Trigonal CsLaMo2O8 from first principles

CsLaMo2O8 was derived from RbScS2O8 (P-3m1) by replacing Rb by Cs, then replacing Sc by La, then replacing S by Mo.

Structure relaxed by r2SCAN in our DFT code. Also run on that structure: the hybrid HSE06 (our DFT code). Relaxed separately: PBEsol (our DFT code) and the machine-learned potential MACE-MPA-0.

Computing times, on virtual CPUs of a shared AMD EPYC server
Method | k-points | One run
r2SCAN (our DFT code) | 5×5×3 | 28 s on 1 CPU
PBEsol (our DFT code) | 5×5×3 | 21 s on 1 CPU
r2SCAN (our DFT code, second run) | 5×5×3 | 16 s on 1 CPU
PBE0 (VASP) | 3×3×2 | not given
HSE06 (our DFT code) | 3×3×2 | 50 s on 1 CPU
HSE06+BSE (VASP) | 4×4×3 | not given
MACE-MPA-0 | n/a | under 1 s on 1 CPU
One run is the wall time to compute the 12-atom cell from scratch, at fixed geometry with those k-points, plus any analysis of its bands, orbitals and charges, which differs between methods. The time of a method with +BSE in its name includes its semilocal bands and screening, but not the run whose gap it borrows.

{"space_group": "P-3m1 (No. 164)", "abc_angstrom": [6.15, 6.15, 8.358], "angles": [90, 90, 120], "sites": [["O", "2d", 0.3333, 0.6667, 0.0438], ["O", "6i", 0.1751, 0.3503, 0.3193], ["Mo", "2d", 0.3333, 0.6667, 0.2497], ["La", "1b", 0, 0, 0.5], ["Cs", "1a", 0, 0, 0]]}

Property | Method and value
Band gap (eV) | r2SCAN gives 4.61, HSE06 gives 5.65, PBEsol gives 4.17
Formation energy (eV/atom) | r2SCAN gives −2.600, PBEsol gives −2.454
Volume per atom (Å³) | r2SCAN gives 22.81, PBEsol gives 22.47, MACE-MPA-0 gives 24.41
Mean static permittivity | r2SCAN gives 7.3, PBEsol gives 8.4
Bulk modulus (GPa) | PBEsol gives 20, MACE-MPA-0 gives 22
Harmonic-mean electron mass (m_e) | r2SCAN gives 1.411, PBEsol gives 1.351
Long-wavelength refractive index | r2SCAN gives 1.67, PBEsol gives 1.72
Shear modulus (GPa) | PBEsol gives 9, MACE-MPA-0 gives 13

In r2SCAN the gap is indirect; the valence edge is mainly O p.

At 0 K, r2SCAN finds no imaginary vibration at the zone centre, though PBEsol in the program VASP finds a vibration that is very soft or unstable.